Relaxed structures: LiNbIrAl

Biaxial strain was applied to LiNbIrAl in the (100) plane. Positive strain is tensile. Indices refer to the conventional cell of the ordered crystal (P-42m). On the tetragonal axes of the simpler crystal in which Al and Nb aren't told apart, (100) is of the type {110}. The atoms and the rest of the lattice relaxed, so that the only stress is the imposed one.

LiNbIrAl (P-42m), relaxed in HSEsol:
{"group": "P-42m", "cell": {"a": 6.18, "c": 6.014}, "sites": [["Al", "1a", 0, 0, 0], ["Al", "1b", 0.5, 0.5, 0.5], ["Al", "2e", 0, 0.5, 0], ["Ir", "4n", 0.2476, 0.2476, 0.2626], ["Li", "4n", 0.2489, 0.2489, 0.7696], ["Nb", "1c", 0, 0, 0.5], ["Nb", "1d", 0.5, 0.5, 0], ["Nb", "2f", 0, 0.5, 0.5]]}

LiNbIrAl (P-42m), relaxed in HSE06:
{"group": "P-42m", "cell": {"a": 6.214, "c": 6.045}, "sites": [["Al", "1a", 0, 0, 0], ["Al", "1b", 0.5, 0.5, 0.5], ["Al", "2e", 0, 0.5, 0], ["Ir", "4n", 0.2476, 0.2476, 0.2628], ["Li", "4n", 0.2487, 0.2487, 0.77], ["Nb", "1c", 0, 0, 0.5], ["Nb", "1d", 0.5, 0.5, 0], ["Nb", "2f", 0, 0.5, 0.5]]}

LiNbIrAl (P-42m), -1.6% biaxial strain in the (100) plane, relaxed in r2SCAN:
{"group": "P222", "cell": {"a": 5.975, "b": 6.136, "c": 6.343}, "sites": [["Al", "1a", 0, 0, 0], ["Al", "1e", 0.5, 0.5, 0], ["Al", "1f", 0.5, 0, 0.5], ["Al", "1h", 0.5, 0.5, 0.5], ["Ir", "4u", 0.2389, 0.2525, 0.2522], ["Li", "4u", 0.2703, 0.2513, 0.7489], ["Nb", "1b", 0.5, 0, 0], ["Nb", "1c", 0, 0.5, 0], ["Nb", "1d", 0, 0, 0.5], ["Nb", "1g", 0, 0.5, 0.5]]}

LiNbIrAl (P-42m), -1.6% biaxial strain in the (100) plane, relaxed in PBEsol:
{"group": "P222", "cell": {"a": 5.947, "b": 6.106, "c": 6.317}, "sites": [["Al", "1a", 0, 0, 0], ["Al", "1e", 0.5, 0.5, 0], ["Al", "1f", 0.5, 0, 0.5], ["Al", "1h", 0.5, 0.5, 0.5], ["Ir", "4u", 0.2394, 0.2524, 0.252], ["Li", "4u", 0.2689, 0.251, 0.7492], ["Nb", "1b", 0.5, 0, 0], ["Nb", "1c", 0, 0.5, 0], ["Nb", "1d", 0, 0, 0.5], ["Nb", "1g", 0, 0.5, 0.5]]}

LiNbIrAl (P-42m), -1.6% biaxial strain in the (100) plane, relaxed in HSEsol:
{"group": "P222", "cell": {"a": 5.917, "b": 6.082, "c": 6.278}, "sites": [["Al", "1a", 0, 0, 0], ["Al", "1e", 0.5, 0.5, 0], ["Al", "1f", 0.5, 0, 0.5], ["Al", "1h", 0.5, 0.5, 0.5], ["Ir", "4u", 0.2382, 0.2524, 0.2523], ["Li", "4u", 0.2699, 0.2511, 0.749], ["Nb", "1b", 0.5, 0, 0], ["Nb", "1c", 0, 0.5, 0], ["Nb", "1d", 0, 0, 0.5], ["Nb", "1g", 0, 0.5, 0.5]]}

LiNbIrAl (P-42m), -1.6% biaxial strain in the (100) plane, relaxed in HSE06:
{"group": "P222", "cell": {"a": 5.948, "b": 6.115, "c": 6.313}, "sites": [["Al", "1a", 0, 0, 0], ["Al", "1e", 0.5, 0.5, 0], ["Al", "1f", 0.5, 0, 0.5], ["Al", "1h", 0.5, 0.5, 0.5], ["Ir", "4u", 0.238, 0.2524, 0.2524], ["Li", "4u", 0.2702, 0.2513, 0.7489], ["Nb", "1b", 0.5, 0, 0], ["Nb", "1c", 0, 0.5, 0], ["Nb", "1d", 0, 0, 0.5], ["Nb", "1g", 0, 0.5, 0.5]]}

LiNbIrAl (P-42m), -0.8% biaxial strain in the (100) plane, relaxed in r2SCAN:
{"group": "P222", "cell": {"a": 6.024, "b": 6.186, "c": 6.288}, "sites": [["Al", "1a", 0, 0, 0], ["Al", "1e", 0.5, 0.5, 0], ["Al", "1f", 0.5, 0, 0.5], ["Al", "1h", 0.5, 0.5, 0.5], ["Ir", "4u", 0.2384, 0.2524, 0.2523], ["Li", "4u", 0.2702, 0.2512, 0.7489], ["Nb", "1b", 0.5, 0, 0], ["Nb", "1c", 0, 0.5, 0], ["Nb", "1d", 0, 0, 0.5], ["Nb", "1g", 0, 0.5, 0.5]]}

LiNbIrAl (P-42m), -0.8% biaxial strain in the (100) plane, relaxed in PBEsol:
{"group": "P222", "cell": {"a": 5.996, "b": 6.155, "c": 6.26}, "sites": [["Al", "1a", 0, 0, 0], ["Al", "1e", 0.5, 0.5, 0], ["Al", "1f", 0.5, 0, 0.5], ["Al", "1h", 0.5, 0.5, 0.5], ["Ir", "4u", 0.239, 0.2523, 0.2521], ["Li", "4u", 0.2688, 0.2509, 0.7491], ["Nb", "1b", 0.5, 0, 0], ["Nb", "1c", 0, 0.5, 0], ["Nb", "1d", 0, 0, 0.5], ["Nb", "1g", 0, 0.5, 0.5]]}

LiNbIrAl (P-42m), +0.8% biaxial strain in the (100) plane, relaxed in r2SCAN:
{"group": "P222", "cell": {"a": 6.121, "b": 6.186, "c": 6.286}, "sites": [["Al", "1a", 0, 0, 0], ["Al", "1c", 0, 0.5, 0], ["Al", "1d", 0, 0, 0.5], ["Al", "1h", 0.5, 0.5, 0.5], ["Ir", "4u", 0.2623, 0.2475, 0.2476], ["Li", "4u", 0.2299, 0.2487, 0.7512], ["Nb", "1b", 0.5, 0, 0], ["Nb", "1e", 0.5, 0.5, 0], ["Nb", "1f", 0.5, 0, 0.5], ["Nb", "1g", 0, 0.5, 0.5]]}

LiNbIrAl (P-42m), +0.8% biaxial strain in the (100) plane, relaxed in PBEsol:
{"group": "P222", "cell": {"a": 6.092, "b": 6.152, "c": 6.254}, "sites": [["Al", "1a", 0, 0, 0], ["Al", "1c", 0, 0.5, 0], ["Al", "1d", 0, 0, 0.5], ["Al", "1h", 0.5, 0.5, 0.5], ["Ir", "4u", 0.2616, 0.2477, 0.2479], ["Li", "4u", 0.2314, 0.249, 0.7509], ["Nb", "1b", 0.5, 0, 0], ["Nb", "1e", 0.5, 0.5, 0], ["Nb", "1f", 0.5, 0, 0.5], ["Nb", "1g", 0, 0.5, 0.5]]}

LiNbIrAl (P-42m), +1.6% biaxial strain in the (100) plane, relaxed in r2SCAN:
{"group": "P222", "cell": {"a": 6.137, "b": 6.17, "c": 6.336}, "sites": [["Al", "1a", 0, 0, 0], ["Al", "1e", 0.5, 0.5, 0], ["Al", "1g", 0, 0.5, 0.5], ["Al", "1h", 0.5, 0.5, 0.5], ["Ir", "4u", 0.2525, 0.2374, 0.2523], ["Li", "4u", 0.2513, 0.27, 0.7488], ["Nb", "1b", 0.5, 0, 0], ["Nb", "1c", 0, 0.5, 0], ["Nb", "1d", 0, 0, 0.5], ["Nb", "1f", 0.5, 0, 0.5]]}

LiNbIrAl (P-42m), +1.6% biaxial strain in the (100) plane, relaxed in PBEsol:
{"group": "P222", "cell": {"a": 6.1, "b": 6.141, "c": 6.304}, "sites": [["Al", "1a", 0, 0, 0], ["Al", "1e", 0.5, 0.5, 0], ["Al", "1g", 0, 0.5, 0.5], ["Al", "1h", 0.5, 0.5, 0.5], ["Ir", "4u", 0.2523, 0.2382, 0.2519], ["Li", "4u", 0.251, 0.2684, 0.7491], ["Nb", "1b", 0.5, 0, 0], ["Nb", "1c", 0, 0.5, 0], ["Nb", "1d", 0, 0, 0.5], ["Nb", "1f", 0.5, 0, 0.5]]}

LiNbIrAl (P-42m), +1.6% biaxial strain in the (100) plane, relaxed in HSEsol:
{"group": "P222", "cell": {"a": 6.089, "b": 6.109, "c": 6.28}, "sites": [["Al", "1a", 0, 0, 0], ["Al", "1e", 0.5, 0.5, 0], ["Al", "1g", 0, 0.5, 0.5], ["Al", "1h", 0.5, 0.5, 0.5], ["Ir", "4u", 0.2524, 0.2365, 0.2524], ["Li", "4u", 0.2512, 0.2693, 0.7489], ["Nb", "1b", 0.5, 0, 0], ["Nb", "1c", 0, 0.5, 0], ["Nb", "1d", 0, 0, 0.5], ["Nb", "1f", 0.5, 0, 0.5]]}

LiNbIrAl (P-42m), +1.6% biaxial strain in the (100) plane, relaxed in HSE06:
{"group": "P222", "cell": {"a": 6.124, "b": 6.142, "c": 6.314}, "sites": [["Al", "1a", 0, 0, 0], ["Al", "1e", 0.5, 0.5, 0], ["Al", "1g", 0, 0.5, 0.5], ["Al", "1h", 0.5, 0.5, 0.5], ["Ir", "4u", 0.2525, 0.2363, 0.2525], ["Li", "4u", 0.2514, 0.2697, 0.7487], ["Nb", "1b", 0.5, 0, 0], ["Nb", "1c", 0, 0.5, 0], ["Nb", "1d", 0, 0, 0.5], ["Nb", "1f", 0.5, 0, 0.5]]}

LiNbIrAl (P-42m), +1.6% biaxial strain in the (100) plane, other dimensions held, relaxed in r2SCAN:
{"group": "P222", "cell": {"a": 6.17, "b": 6.236, "c": 6.336}, "sites": [["Al", "1a", 0, 0, 0], ["Al", "1c", 0, 0.5, 0], ["Al", "1d", 0, 0, 0.5], ["Al", "1h", 0.5, 0.5, 0.5], ["Ir", "4u", 0.2639, 0.2473, 0.2474], ["Li", "4u", 0.2302, 0.2487, 0.7512], ["Nb", "1b", 0.5, 0, 0], ["Nb", "1e", 0.5, 0.5, 0], ["Nb", "1f", 0.5, 0, 0.5], ["Nb", "1g", 0, 0.5, 0.5]]}

LiNbIrAl (P-42m), +1.6% biaxial strain in the (100) plane, other dimensions held, relaxed in PBEsol:
{"group": "P222", "cell": {"a": 6.141, "b": 6.205, "c": 6.304}, "sites": [["Al", "1a", 0, 0, 0], ["Al", "1c", 0, 0.5, 0], ["Al", "1d", 0, 0, 0.5], ["Al", "1h", 0.5, 0.5, 0.5], ["Ir", "4u", 0.2631, 0.2475, 0.2476], ["Li", "4u", 0.2318, 0.249, 0.7509], ["Nb", "1b", 0.5, 0, 0], ["Nb", "1e", 0.5, 0.5, 0], ["Nb", "1f", 0.5, 0, 0.5], ["Nb", "1g", 0, 0.5, 0.5]]}

LiNbIrAl (P-42m), +1.6% biaxial strain in the (100) plane, other dimensions held, relaxed in HSEsol:
{"group": "P222", "cell": {"a": 6.109, "b": 6.181, "c": 6.28}, "sites": [["Al", "1a", 0, 0, 0], ["Al", "1c", 0, 0.5, 0], ["Al", "1d", 0, 0, 0.5], ["Al", "1h", 0.5, 0.5, 0.5], ["Ir", "4u", 0.2644, 0.2474, 0.2474], ["Li", "4u", 0.2309, 0.2488, 0.7511], ["Nb", "1b", 0.5, 0, 0], ["Nb", "1e", 0.5, 0.5, 0], ["Nb", "1f", 0.5, 0, 0.5], ["Nb", "1g", 0, 0.5, 0.5]]}

LiNbIrAl (P-42m), +1.6% biaxial strain in the (100) plane, other dimensions held, relaxed in HSE06:
{"group": "P222", "cell": {"a": 6.142, "b": 6.214, "c": 6.314}, "sites": [["Al", "1a", 0, 0, 0], ["Al", "1c", 0, 0.5, 0], ["Al", "1d", 0, 0, 0.5], ["Al", "1h", 0.5, 0.5, 0.5], ["Ir", "4u", 0.2646, 0.2474, 0.2474], ["Li", "4u", 0.2306, 0.2486, 0.7513], ["Nb", "1b", 0.5, 0, 0], ["Nb", "1e", 0.5, 0.5, 0], ["Nb", "1f", 0.5, 0, 0.5], ["Nb", "1g", 0, 0.5, 0.5]]}
